YTiPt4Al2 (P-6m2)

This crystal was built from YScPt4Al2 (P-6m2) by replacing Sc by Ti.

Our DFT code relaxed the cell in r2SCAN, with our DFT code's soft PAW datasets, plane waves to 500 eV, Gaussian smearing of 0.1 eV. A copy was also relaxed with PBEsol (our DFT code).

Computing times, on virtual CPUs of a shared AMD EPYC server
Method | k-points | One run
r2SCAN (our DFT code) | 10×10×4 | 64 s on 1 CPU
PBEsol (our DFT code) | 10×10×4 | 35 s on 1 CPU
v2-sregTM (VASP) | 10×10×4 | not given
SCAN (GPAW) | 10×10×4 | not given
HSE06 (our DFT code) | 8×8×3 | 51 s on 4 CPUs
PBEsol+DMFT (w2dynamics) | 10×10×4 | not given
One run is the wall time to compute the 8-atom cell from scratch, at fixed geometry with those k-points, plus any analysis of its bands, orbitals and charges, which differs between methods. DMFT's k-points and times are for primitive cells, which can have fewer atoms, and one run covers its bands and all the iterations of its loop.

The resistivity is only the part that phonons cause in a perfect, ordered crystal, by the Boltzmann equation with harmonic phonons and no thermal expansion. In tests, half of 74 compounds measured 1.1 to 2 times r2SCAN's value, or 1.2 to 2.1 times PBEsol's, in part from their defects. A quarter measured more, carbides often several times as much, and a few about a third less than was computed. Spin-orbit coupling is left out, and can matter with Pt: in tests with Ta, W, Re, Ir and Pt, leaving it out put the resistivity 4 to 36% low. The mean over directions is the inverse of the mean conductivity, and is near a polycrystal's value.

data_YTiPt4Al2
_symmetry_space_group_name_H-M 'P-6m2'
_symmetry_Int_Tables_number 187
_cell_length_a 4.247
_cell_length_b 4.247
_cell_length_c 8.86
_cell_angle_alpha 90
_cell_angle_beta 90
_cell_angle_gamma 120
loop_
_atom_site_label
_atom_site_fract_x
_atom_site_fract_y
_atom_site_fract_z
Al1 0.3333 0.6667 0.263
Ti1 0 0 0.5
Y1 0.6667 0.3333 0
Pt1 0.6667 0.3333 0.3493
Pt2 0 0 0.1812

At 0 K, r2SCAN finds no imaginary vibration in a supercell of 256 atoms.

Method | Formation energy (eV/atom) | Volume per atom (Å³) | Resistivity from phonons at 300 K (mean over directions), in μΩ cm | Bulk modulus (GPa)
r2SCAN | −1.144 | 17.30 | 31.3 | n/a
PBEsol | −1.049 | 17.01 | 33.2 | 163

It has no band gap in r2SCAN. It has none in HSE06 either. Dynamical mean-field theory (PBEsol+DMFT in w2dynamics; U = 3.7 eV and J = 0.57 eV on Ti d) describes the paramagnet at 600 K. Such results depend on U and J. The paramagnet is a Fermi liquid. It has a mass enhancement of 1.1 and no large unscreened d moment.